Relaxed structures: ZrPdSi

In ZrPdSi, one Pd atom in 8 was replaced by Zn, Cd or Sn. All runs used one cell of 24 atoms, in which the atoms and the lattice relaxed.

Zn substituting for Pd in ZrPdSi (Pnma), 1 in 8, relaxed in r2SCAN (our DFT code):
24
Lattice="-6.6214 3.9128 -0.0087 6.6214 3.9128 0.0087 -0.0101 3.9128 -7.6032" pbc="T T T"
Zn -2.308 8.804 -7.123
Pd 4.244 8.804 -7.13
Si 1.728 4.891 -6.66
Si 1.718 8.804 -6.682
Zr -0.179 6.839 -6.222
Zr -0.179 10.769 -6.222
Zr 3.132 6.828 -5.178
Zr -3.49 6.867 -5.187
Si -1.593 4.891 -4.739
Si -1.556 8.804 -4.713
Pd 0.931 4.891 -4.257
Pd 0.96 8.804 -4.265
Pd -0.952 2.942 -3.334
Pd -0.952 6.84 -3.334
Si 1.576 2.94 -2.874
Si 1.576 6.842 -2.874
Zr -3.142 4.891 -2.454
Zr 3.472 4.891 -2.415
Zr 0.188 0.978 -1.379
Zr 0.13 4.891 -1.37
Si -1.751 2.925 -0.938
Si -1.751 6.857 -0.938
Pd -4.272 2.942 -0.479
Pd 2.35 2.928 -0.471

Zn substituting for Pd in ZrPdSi (Pnma), 1 in 8, relaxed in PBEsol (our DFT code):
24
Lattice="-6.5658 3.8851 -0.0088 6.5658 3.8851 0.0088 -0.0102 3.8851 -7.5596" pbc="T T T"
Zn -2.289 8.741 -7.085
Pd 4.207 8.741 -7.092
Si 1.712 4.856 -6.617
Si 1.705 8.741 -6.637
Zr -0.18 6.791 -6.192
Zr -0.18 10.692 -6.192
Zr -3.463 6.82 -5.152
Zr 3.103 6.777 -5.143
Si -1.578 4.856 -4.718
Si -1.538 8.741 -4.687
Pd 0.926 4.856 -4.23
Pd 0.954 8.741 -4.238
Pd -0.945 2.923 -3.319
Pd -0.945 6.79 -3.319
Si 1.559 2.919 -2.852
Si 1.559 6.794 -2.852
Zr -3.113 4.856 -2.445
Zr 3.445 4.856 -2.406
Zr 0.189 0.971 -1.366
Zr 0.132 4.856 -1.356
Si -1.737 2.902 -0.941
Si -1.737 6.81 -0.941
Pd -4.237 2.919 -0.472
Pd 2.329 2.909 -0.463

Zn substituting for Pd in ZrPdSi (Pnma), 1 in 8, relaxed in r2SCAN+rVV10 (our DFT code):
24
Lattice="-6.6022 3.9029 -0.009 6.6022 3.9029 0.009 -0.0105 3.9029 -7.584" pbc="T T T"
Zn -2.301 8.781 -7.105
Pd 4.23 8.781 -7.111
Si 1.713 8.781 -6.664
Si 1.725 4.879 -6.644
Zr -0.178 6.821 -6.207
Zr -0.178 10.742 -6.207
Zr -3.48 6.85 -5.173
Zr 3.122 6.81 -5.164
Si -1.589 4.879 -4.727
Si -1.552 8.781 -4.703
Pd 0.956 8.781 -4.254
Pd 0.928 4.879 -4.247
Pd -0.949 2.934 -3.326
Pd -0.949 6.823 -3.326
Si 1.571 2.933 -2.866
Si 1.571 6.824 -2.866
Zr -3.133 4.879 -2.447
Zr 3.462 4.879 -2.409
Zr 0.186 0.976 -1.375
Zr 0.129 4.879 -1.366
Si -1.747 2.918 -0.936
Si -1.747 6.839 -0.936
Pd -4.26 2.933 -0.479
Pd 2.342 2.921 -0.47

Zn substituting for Pd in ZrPdSi (Pnma), 1 in 8, relaxed in HSE06 (our DFT code):
24
Lattice="-6.6106 3.905 -0.0039 6.6106 3.905 0.0039 -0.0046 3.905 -7.5879" pbc="T T T"
Zn -2.306 8.786 -7.116
Pd 4.24 8.786 -7.119
Si 1.708 8.786 -6.669
Si 1.718 4.881 -6.639
Zr -0.174 6.823 -6.205
Zr -0.174 10.749 -6.205
Zr 3.125 6.814 -5.17
Zr -3.485 6.853 -5.174
Si -1.598 4.881 -4.731
Si -1.554 8.786 -4.701
Pd 0.96 8.786 -4.251
Pd 0.931 4.881 -4.244
Pd -0.948 2.94 -3.331
Pd -0.948 6.822 -3.331
Si 1.585 2.934 -2.866
Si 1.585 6.829 -2.866
Zr -3.134 4.881 -2.449
Zr 3.466 4.881 -2.406
Zr 0.195 0.976 -1.381
Zr 0.131 4.881 -1.373
Si -1.734 2.911 -0.945
Si -1.734 6.851 -0.945
Pd -4.261 2.936 -0.471
Pd 2.35 2.922 -0.467

Cd substituting for Pd in ZrPdSi (Pnma), 1 in 8, relaxed in r2SCAN (our DFT code):
24
Lattice="-6.6503 3.9251 0.0159 6.6503 3.9251 -0.0159 0.0184 3.9251 -7.658" pbc="T T T"
Cd -2.321 8.831 -7.176
Pd 4.288 8.831 -7.192
Si 1.698 4.906 -6.686
Si 1.745 8.831 -6.734
Zr -0.157 6.854 -6.262
Zr -0.157 10.809 -6.262
Zr -3.507 6.869 -5.179
Zr 3.143 6.868 -5.195
Si -1.583 4.906 -4.777
Si -1.533 8.831 -4.665
Pd 0.952 4.906 -4.284
Pd 0.982 8.831 -4.304
Pd -0.935 2.964 -3.367
Pd -0.935 6.849 -3.367
Si 1.594 2.944 -2.892
Si 1.594 6.868 -2.892
Zr -3.137 4.906 -2.491
Zr 3.483 4.906 -2.443
Zr 0.216 0.981 -1.4
Zr 0.164 4.906 -1.395
Si -1.72 2.881 -0.999
Si -1.72 6.932 -0.999
Pd -4.291 2.947 -0.46
Pd 2.359 2.941 -0.476

Cd substituting for Pd in ZrPdSi (Pnma), 1 in 8, relaxed in PBEsol (our DFT code):
24
Lattice="-6.5941 3.8959 0.0153 6.5941 3.8959 -0.0153 0.0177 3.8959 -7.6124" pbc="T T T"
Pd 4.249 8.766 -7.154
Cd -2.299 8.766 -7.133
Si 1.734 8.766 -6.687
Si 1.685 4.87 -6.645
Zr -0.158 6.804 -6.232
Zr -0.158 10.727 -6.232
Zr 3.114 6.815 -5.16
Zr -3.48 6.821 -5.145
Si -1.566 4.87 -4.756
Si -1.516 8.766 -4.641
Pd 0.946 4.87 -4.256
Pd 0.975 8.766 -4.273
Pd -0.927 2.943 -3.351
Pd -0.927 6.797 -3.351
Si 1.576 2.922 -2.868
Si 1.576 6.818 -2.868
Zr -3.107 4.87 -2.478
Zr 3.457 4.87 -2.436
Zr 0.215 0.974 -1.385
Zr 0.164 4.87 -1.379
Si -1.711 2.86 -0.998
Si -1.711 6.88 -0.998
Pd -4.256 2.924 -0.454
Pd 2.338 2.92 -0.469

Cd substituting for Pd in ZrPdSi (Pnma), 1 in 8, relaxed in r2SCAN+rVV10 (our DFT code):
24
Lattice="-6.6304 3.915 0.0153 6.6304 3.915 -0.0153 0.0178 3.915 -7.6387" pbc="T T T"
Cd -2.314 8.809 -7.158
Pd 4.273 8.809 -7.173
Si 1.695 4.894 -6.669
Si 1.74 8.809 -6.716
Zr -0.157 6.836 -6.247
Zr -0.157 10.781 -6.247
Zr 3.134 6.849 -5.182
Zr -3.497 6.853 -5.167
Si -1.579 4.894 -4.765
Si -1.529 8.809 -4.656
Pd 0.947 4.894 -4.273
Pd 0.978 8.809 -4.292
Pd -0.931 2.956 -3.358
Pd -0.931 6.831 -3.358
Si 1.589 2.937 -2.884
Si 1.589 6.851 -2.884
Zr -3.128 4.894 -2.484
Zr 3.473 4.894 -2.438
Zr 0.216 0.979 -1.395
Zr 0.163 4.894 -1.39
Si -1.716 2.873 -0.996
Si -1.716 6.914 -0.996
Pd -4.278 2.939 -0.46
Pd 2.353 2.934 -0.475

Cd substituting for Pd in ZrPdSi (Pnma), 1 in 8, relaxed in HSE06 (our DFT code):
24
Lattice="-6.6386 3.9163 0.0188 6.6386 3.9163 -0.0188 0.0219 3.9163 -7.6392" pbc="T T T"
Cd -2.314 8.812 -7.161
Pd 4.279 8.812 -7.18
Si 1.694 4.895 -6.664
Si 1.731 8.812 -6.716
Zr -0.153 6.836 -6.243
Zr -0.153 10.787 -6.243
Zr -3.502 6.854 -5.167
Zr 3.137 6.853 -5.186
Si -1.588 4.895 -4.767
Si -1.533 8.812 -4.657
Pd 0.951 4.895 -4.268
Pd 0.979 8.812 -4.284
Pd -0.931 2.96 -3.362
Pd -0.931 6.83 -3.362
Si 1.602 2.938 -2.883
Si 1.602 6.853 -2.883
Zr -3.132 4.895 -2.483
Zr 3.48 4.895 -2.433
Zr 0.219 0.979 -1.399
Zr 0.164 4.895 -1.398
Si -1.705 2.874 -1
Si -1.705 6.917 -1
Pd -4.283 2.939 -0.456
Pd 2.355 2.936 -0.475

Sn substituting for Pd in ZrPdSi (Pnma), 1 in 8, relaxed in r2SCAN (our DFT code):
24
Lattice="-6.653 3.9288 -0.0138 6.653 3.9288 0.0138 -0.0161 3.9288 -7.6839" pbc="T T T"
Pd 4.27 8.84 -7.199
Sn -2.292 8.84 -7.127
Si 1.77 8.84 -6.756
Si 1.659 4.911 -6.719
Zr -0.18 6.89 -6.297
Zr -0.18 10.79 -6.297
Zr -3.521 6.878 -5.205
Zr 3.132 6.873 -5.191
Si -1.586 4.911 -4.813
Si -1.497 8.84 -4.596
Pd 0.944 4.911 -4.322
Pd 0.998 8.84 -4.309
Pd -0.95 2.984 -3.386
Pd -0.95 6.838 -3.386
Si 1.564 2.959 -2.897
Si 1.564 6.863 -2.897
Zr -3.149 4.911 -2.516
Zr 3.445 4.911 -2.44
Zr 0.2 0.982 -1.4
Zr 0.114 4.911 -1.374
Si -1.758 2.866 -1.044
Si -1.758 6.956 -1.044
Pd -4.342 2.949 -0.504
Pd 2.311 2.945 -0.49

Sn substituting for Pd in ZrPdSi (Pnma), 1 in 8, relaxed in PBEsol (our DFT code):
24
Lattice="-6.5964 3.9047 -0.0104 6.5964 3.9047 0.0104 -0.0122 3.9047 -7.6334" pbc="T T T"
Pd 4.234 8.785 -7.155
Sn -2.272 8.785 -7.088
Si 1.643 4.881 -6.67
Si 1.753 8.785 -6.706
Zr -0.178 6.845 -6.258
Zr -0.178 10.726 -6.258
Zr -3.491 6.84 -5.168
Zr 3.105 6.826 -5.158
Si -1.572 4.881 -4.786
Si -1.483 8.785 -4.568
Pd 0.937 4.881 -4.288
Pd 0.992 8.785 -4.28
Pd -0.939 2.968 -3.366
Pd -0.939 6.794 -3.366
Si 1.553 2.939 -2.873
Si 1.553 6.823 -2.873
Zr -3.118 4.881 -2.501
Zr 3.42 4.881 -2.431
Zr 0.204 0.976 -1.389
Zr 0.116 4.881 -1.363
Si -1.741 2.843 -1.041
Si -1.741 6.919 -1.041
Pd -4.3 2.928 -0.492
Pd 2.296 2.929 -0.481

Sn substituting for Pd in ZrPdSi (Pnma), 1 in 8, relaxed in r2SCAN+rVV10 (our DFT code):
24
Lattice="-6.6334 3.9187 -0.0129 6.6334 3.9187 0.0129 -0.0151 3.9187 -7.6646" pbc="T T T"
Pd 4.258 8.817 -7.181
Sn -2.287 8.817 -7.113
Si 1.655 4.898 -6.7
Si 1.765 8.817 -6.738
Zr -0.179 6.872 -6.281
Zr -0.179 10.762 -6.281
Zr -3.511 6.861 -5.192
Zr 3.123 6.854 -5.179
Si -1.581 4.898 -4.802
Si -1.493 8.817 -4.587
Pd 0.94 4.898 -4.309
Pd 0.994 8.817 -4.298
Pd -0.946 2.976 -3.377
Pd -0.946 6.821 -3.377
Si 1.56 2.951 -2.889
Si 1.56 6.846 -2.889
Zr -3.139 4.898 -2.509
Zr 3.436 4.898 -2.435
Zr 0.2 0.98 -1.396
Zr 0.115 4.898 -1.37
Si -1.752 2.858 -1.041
Si -1.752 6.939 -1.041
Pd -4.327 2.941 -0.501
Pd 2.306 2.937 -0.488

Sn substituting for Pd in ZrPdSi (Pnma), 1 in 8, relaxed in HSE06 (VASP):
24
Lattice="-6.6402 3.9188 -0.0143 6.6402 3.9188 0.0143 -0.0167 3.9188 -7.6666" pbc="T T T"
Pd 4.264 8.817 -7.187
Sn -2.285 8.817 -7.111
Si 1.648 4.899 -6.698
Si 1.762 8.817 -6.738
Zr -0.178 6.875 -6.281
Zr -0.178 10.759 -6.281
Zr -3.517 6.86 -5.194
Zr 3.124 6.856 -5.18
Si -1.593 4.899 -4.81
Si -1.506 8.817 -4.587
Pd 0.942 4.899 -4.308
Pd 0.993 8.817 -4.296
Pd -0.949 2.976 -3.384
Pd -0.949 6.821 -3.384
Si 1.57 2.95 -2.885
Si 1.57 6.847 -2.885
Zr -3.14 4.899 -2.513
Zr 3.438 4.899 -2.425
Zr 0.199 0.98 -1.399
Zr 0.109 4.899 -1.371
Si -1.748 2.861 -1.047
Si -1.748 6.936 -1.047
Pd -4.333 2.946 -0.5
Pd 2.307 2.933 -0.486
